Relaxed structures: Zr4SnC2Se

In Zr4SnC2Se, every Sn atom was replaced by Ti, Ge or Pb. Each began in the structure of Zr4SnC2Se, and the atoms and the lattice relaxed within its symmetry.

Zr4SnC2Se (P-6m2), relaxed in vdW-DF3-opt2 (Quantum ESPRESSO):
{"group": "P-6m2", "cell": {"a": 3.408, "c": 13.595}, "sites": [["C", "2h", "1/3", "2/3", 0.2659], ["Se", "1b", 0, 0, 0.5], ["Sn", "1e", "2/3", "1/3", 0], ["Zr", "2g", 0, 0, 0.1764], ["Zr", "2i", "2/3", "1/3", 0.3571]]}

Zr4SnC2Se (P-6m2), relaxed in r2SCAN+rVV10 (our DFT code):
{"group": "P-6m2", "cell": {"a": 3.419, "c": 13.577}, "sites": [["C", "2h", "1/3", "2/3", 0.2664], ["Se", "1b", 0, 0, 0.5], ["Sn", "1e", "2/3", "1/3", 0], ["Zr", "2g", 0, 0, 0.1763], ["Zr", "2i", "2/3", "1/3", 0.3568]]}

Zr4TiC2Se (P-6m2), relaxed in PBEsol (our DFT code):
{"group": "P-6m2", "cell": {"a": 3.328, "c": 13.766}, "sites": [["C", "2h", "1/3", "2/3", 0.2685], ["Se", "1b", 0, 0, 0.5], ["Ti", "1e", "2/3", "1/3", 0], ["Zr", "2g", 0, 0, 0.1743], ["Zr", "2i", "2/3", "1/3", 0.3581]]}

Zr4TiC2Se (P-6m2), relaxed in vdW-DF3-opt2 (Quantum ESPRESSO):
{"group": "P-6m2", "cell": {"a": 3.347, "c": 13.808}, "sites": [["C", "2h", "1/3", "2/3", 0.2683], ["Se", "1b", 0, 0, 0.5], ["Ti", "1e", "2/3", "1/3", 0], ["Zr", "2g", 0, 0, 0.1732], ["Zr", "2i", "2/3", "1/3", 0.3573]]}

Zr4TiC2Se (P-6m2), relaxed in r2SCAN+rVV10 (our DFT code):
{"group": "P-6m2", "cell": {"a": 3.36, "c": 13.849}, "sites": [["C", "2h", "1/3", "2/3", 0.2707], ["Se", "1b", 0, 0, 0.5], ["Ti", "1e", "2/3", "1/3", 0], ["Zr", "2g", 0, 0, 0.1745], ["Zr", "2i", "2/3", "1/3", 0.3578]]}

Zr4TiC2Se (P-6m2), relaxed in HSE06 (our DFT code):
{"group": "P-6m2", "cell": {"a": 3.348, "c": 13.858}, "sites": [["C", "2h", "1/3", "2/3", 0.2711], ["Se", "1b", 0, 0, 0.5], ["Ti", "1e", "2/3", "1/3", 0], ["Zr", "2g", 0, 0, 0.1758], ["Zr", "2i", "2/3", "1/3", 0.3579]]}

Zr4GeC2Se (P-6m2), relaxed in PBEsol (our DFT code):
{"group": "P-6m2", "cell": {"a": 3.369, "c": 13.083}, "sites": [["C", "2h", "1/3", "2/3", 0.2568], ["Ge", "1e", "2/3", "1/3", 0], ["Se", "1b", 0, 0, 0.5], ["Zr", "2g", 0, 0, 0.1628], ["Zr", "2i", "2/3", "1/3", 0.3521]]}

Zr4GeC2Se (P-6m2), relaxed in vdW-DF3-opt2 (Quantum ESPRESSO):
{"group": "P-6m2", "cell": {"a": 3.391, "c": 13.121}, "sites": [["C", "2h", "1/3", "2/3", 0.2563], ["Ge", "1e", "2/3", "1/3", 0], ["Se", "1b", 0, 0, 0.5], ["Zr", "2g", 0, 0, 0.1621], ["Zr", "2i", "2/3", "1/3", 0.3513]]}

Zr4GeC2Se (P-6m2), relaxed in r2SCAN+rVV10 (our DFT code):
{"group": "P-6m2", "cell": {"a": 3.405, "c": 13.097}, "sites": [["C", "2h", "1/3", "2/3", 0.2567], ["Ge", "1e", "2/3", "1/3", 0], ["Se", "1b", 0, 0, 0.5], ["Zr", "2g", 0, 0, 0.1619], ["Zr", "2i", "2/3", "1/3", 0.3511]]}

Zr4GeC2Se (P-6m2), relaxed in HSE06 (our DFT code):
{"group": "P-6m2", "cell": {"a": 3.388, "c": 13.134}, "sites": [["C", "2h", "1/3", "2/3", 0.2573], ["Ge", "1e", "2/3", "1/3", 0], ["Se", "1b", 0, 0, 0.5], ["Zr", "2g", 0, 0, 0.1636], ["Zr", "2i", "2/3", "1/3", 0.3515]]}

Zr4PbC2Se (P-6m2), relaxed in PBEsol (our DFT code):
{"group": "P-6m2", "cell": {"a": 3.399, "c": 13.652}, "sites": [["C", "2h", "1/3", "2/3", 0.2684], ["Pb", "1e", "2/3", "1/3", 0], ["Se", "1b", 0, 0, 0.5], ["Zr", "2g", 0, 0, 0.1809], ["Zr", "2i", "2/3", "1/3", 0.3592]]}

Zr4PbC2Se (P-6m2), relaxed in vdW-DF3-opt2 (Quantum ESPRESSO):
{"group": "P-6m2", "cell": {"a": 3.422, "c": 13.702}, "sites": [["C", "2h", "1/3", "2/3", 0.2682], ["Pb", "1e", "2/3", "1/3", 0], ["Se", "1b", 0, 0, 0.5], ["Zr", "2g", 0, 0, 0.1807], ["Zr", "2i", "2/3", "1/3", 0.3585]]}

Zr4PbC2Se (P-6m2), relaxed in r2SCAN+rVV10 (our DFT code):
{"group": "P-6m2", "cell": {"a": 3.434, "c": 13.672}, "sites": [["C", "2h", "1/3", "2/3", 0.2684], ["Pb", "1e", "2/3", "1/3", 0], ["Se", "1b", 0, 0, 0.5], ["Zr", "2g", 0, 0, 0.1805], ["Zr", "2i", "2/3", "1/3", 0.358]]}

Zr4PbC2Se (P-6m2), relaxed in HSE06 (our DFT code):
{"group": "P-6m2", "cell": {"a": 3.427, "c": 13.641}, "sites": [["C", "2h", "1/3", "2/3", 0.2683], ["Pb", "1e", "2/3", "1/3", 0], ["Se", "1b", 0, 0, 0.5], ["Zr", "2g", 0, 0, 0.1806], ["Zr", "2i", "2/3", "1/3", 0.3576]]}

Zr4PbC2Se (P-6m2), held on the lattice of Zr4SnC2Se, relaxed in r2SCAN (our DFT code):
{"group": "P-6m2", "cell": {"a": 3.43, "c": 13.608}, "sites": [["C", "2h", "1/3", "2/3", 0.2682], ["Pb", "1e", "2/3", "1/3", 0], ["Se", "1b", 0, 0, 0.5], ["Zr", "2g", 0, 0, 0.1802], ["Zr", "2i", "2/3", "1/3", 0.3579]]}

Zr4PbC2Se (P-6m2), held on the lattice of Zr4SnC2Se, relaxed in PBEsol (our DFT code):
{"group": "P-6m2", "cell": {"a": 3.385, "c": 13.547}, "sites": [["C", "2h", "1/3", "2/3", 0.2679], ["Pb", "1e", "2/3", "1/3", 0], ["Se", "1b", 0, 0, 0.5], ["Zr", "2g", 0, 0, 0.1799], ["Zr", "2i", "2/3", "1/3", 0.3592]]}

Zr4PbC2Se (P-6m2), held on the lattice of Zr4SnC2Se, relaxed in vdW-DF3-opt2 (Quantum ESPRESSO):
{"group": "P-6m2", "cell": {"a": 3.408, "c": 13.594}, "sites": [["C", "2h", "1/3", "2/3", 0.2677], ["Pb", "1e", "2/3", "1/3", 0], ["Se", "1b", 0, 0, 0.5], ["Zr", "2g", 0, 0, 0.1797], ["Zr", "2i", "2/3", "1/3", 0.3585]]}

Zr4PbC2Se (P-6m2), held on the lattice of Zr4SnC2Se, relaxed in r2SCAN+rVV10 (our DFT code):
{"group": "P-6m2", "cell": {"a": 3.419, "c": 13.577}, "sites": [["C", "2h", "1/3", "2/3", 0.2679], ["Pb", "1e", "2/3", "1/3", 0], ["Se", "1b", 0, 0, 0.5], ["Zr", "2g", 0, 0, 0.1796], ["Zr", "2i", "2/3", "1/3", 0.3581]]}

Zr4PbC2Se (P-6m2), held on the lattice of Zr4SnC2Se, relaxed in HSE06 (our DFT code):
{"group": "P-6m2", "cell": {"a": 3.411, "c": 13.548}, "sites": [["C", "2h", "1/3", "2/3", 0.2678], ["Pb", "1e", "2/3", "1/3", 0], ["Se", "1b", 0, 0, 0.5], ["Zr", "2g", 0, 0, 0.1797], ["Zr", "2i", "2/3", "1/3", 0.3577]]}
